Crystal record: Ga4AlB3As8 (Pmm2)

Ga4AlB3As8 was modelled from Ga4AlB3N8 (Pmm2; itself made from BN by substitution) by replacing N by As.

How was it computed?
The geometry is from r2SCAN (VASP, 520 eV cutoff) under symmetry constraints. Single-point runs followed with the hybrid HSE06 (VASP). Values from PBEsol (VASP) follow a separate relaxation.

Computing times, on virtual CPUs of a shared Intel Xeon server
Method | k-points | One run
r2SCAN (VASP) | 8×4×3 | 3.1 min on 6 CPUs
PBEsol (VASP) | 8×4×3 | 3.4 min on 2 CPUs
r2SCAN+D4 (VASP) | 8×4×3 | 11 min on 2 CPUs
TASK (VASP) | 8×4×3 | 32 min on 2 CPUs
r2SCAN0 (VASP) | 4×2×2 | 6.8 min on 16 CPUs
HSE06 (VASP) | 4×2×2 | 6.6 min on 16 CPUs
One run is the wall time to compute the 16-atom cell from scratch, at fixed geometry with those k-points, plus any analysis of its bands, orbitals and charges, which differs between methods.

What does the calculation predict?
Property | r2SCAN | HSE06 | PBEsol
Band gap (eV) | 0.55 | 1.03 | 0.18
Formation energy (eV/atom) | −0.175 | n/a | −0.057
Volume per atom (Å³) | 19.20 | n/a | 19.07
Harmonic-mean electron mass (m_e) | 0.240 | n/a | n/a

In r2SCAN the gap is direct; the valence edge is mainly As p; the conduction edge is mainly B p, As s and B s. r2SCAN0 typically makes a semiconductor's gap 0.7 eV too wide. The hybrid r2SCAN0 in the program VASP disagrees on the band gap, giving 1.85 eV.

What is known of its stability?
At 0 K, the machine-learned potential PET-OMat-S finds no imaginary vibration in a supercell of 32 atoms.

Where are the atoms?
data_Ga4AlB3As8
_symmetry_space_group_name_H-M 'Pmm2'
_symmetry_Int_Tables_number 25
_cell_length_a 3.754
_cell_length_b 7.535
_cell_length_c 10.857
_cell_angle_alpha 90
_cell_angle_beta 90
_cell_angle_gamma 90
loop_
_atom_site_label
_atom_site_fract_x
_atom_site_fract_y
_atom_site_fract_z
B1 0 0.2385 0.5092
B2 0.5 0 0.7271
As1 0.5 0.2464 0.1287
As2 0 0 0.4005
As3 0.5 0.2298 0.6148
As4 0 0 0.8364
As5 0 0.5 0.8707
As6 0 0.5 0.4083
Al1 0.5 0.5 0.7385
Ga1 0 0.2373 0.9911
Ga2 0.5 0 0.265
Ga3 0.5 0.5 0.2659